Relaxed structures: W3MoN4

In W3MoN4, every Mo atom was replaced by Cr, Zr or Ru. Each began in the structure of W3MoN4, and the atoms and the lattice relaxed within its symmetry.

W3CrN4 (P3m1), held on the lattice of W3MoN4, spin-polarized, relaxed in PBE (VASP):
{"group": "P3m1", "cell": {"a": 2.928, "c": 12.818}, "sites": [["Cr", "1b", "1/3", "2/3", 0.3164], ["N", "1b", "1/3", "2/3", 0.4694], ["N", "1b", "1/3", "2/3", 0.9913], ["N", "1c", "2/3", "1/3", 0.2536], ["N", "1c", "2/3", "1/3", 0.7308], ["W", "1b", "1/3", "2/3", 0.8288], ["W", "1c", "2/3", "1/3", 0.0906], ["W", "1c", "2/3", "1/3", 0.5691]]}
